B4Se4ClF3 (Amm2)

B4Se4ClF3 was derived from BSF (Amm2) by replacing S by Se, then replacing 25% of the F by Cl in an ordered pattern.

How was it computed?
Structure relaxed by HSE06+D3 in the program VASP. Relaxed separately: r2SCAN+D3(BJ) (our DFT code) and the machine-learned potential SevenNet-l3i5+D3(BJ).

Computing times, on virtual CPUs of a shared AMD EPYC server
Method | k-points | One run
HSE06+D3 (VASP) | 2×2×2 | not given
r2SCAN+D3(BJ) (our DFT code) | 5×5×4 | 92 s on 1 CPU
r2SCAN+D4 (our DFT code) | 5×5×4 | 44 s on 1 CPU
MGGAC (VASP) | 5×5×4 | not given
RS-DDH (VASP) | 3×3×2 | not given
SevenNet-l3i5+D3(BJ) | n/a | under 1 s on 1 CPU
One run is the wall time to compute the 12-atom cell from scratch, at fixed geometry with those k-points, plus any analysis of its bands, orbitals and charges, which differs between methods. One run of RS-DDH (VASP) leaves out the run for its permittivity. Semilocal runs correct the energies, forces and stresses of HSE06+D3 (VASP) for a coarse k-mesh, and a single run's time leaves them out.

HSE06+D3 (VASP): In tests on layered crystals, this functional mostly had a layer's own lattice within 1%, but put the layers 2 to 3% too far apart. The HSE06+D3 k-mesh is coarse, which can put its gap about 0.1 eV off.

Where are the atoms?
{"space_group": "Amm2 (No. 38)", "abc_angstrom": [7.131, 6.344, 12.31], "angles": [90, 90, 90], "sites": [["B", "2a", 0, 0, 0.9845], ["B", "2b", 0.5, 0, 0.7657], ["B", "2a", 0, 0, 0.4846], ["B", "2b", 0.5, 0, 0.2662], ["Cl", "2a", 0, 0, 0.624], ["F", "2b", 0.5, 0, 0.3731], ["F", "2a", 0, 0, 0.0911], ["F", "2b", 0.5, 0, 0.8726], ["Se", "4d", 0, 0.2489, 0.392], ["Se", "4e", 0.5, 0.2496, 0.1733]]}

What is known of its stability?
At 0 K, HSE06+D3 finds no imaginary vibration at the zone centre, though rVV10 in our DFT code finds almost no stiffness against one strain.

What does the calculation predict?
Property | HSE06+D3 | r2SCAN+D3(BJ) | SevenNet-l3i5+D3(BJ)
Band gap (eV) | 3.06 | 2.39 | n/a
Formation energy (eV/atom) | n/a | −1.142 | −0.985
Volume per atom (Å³) | 23.20 | 21.91 | 23.06
Harmonic-mean hole mass (m_e) | n/a | 0.80 | n/a

In HSE06+D3 the gap is indirect; the valence edge is mainly Se p. The hybrid RS-DDH in the program VASP disagrees on the band gap, giving 4.08 eV.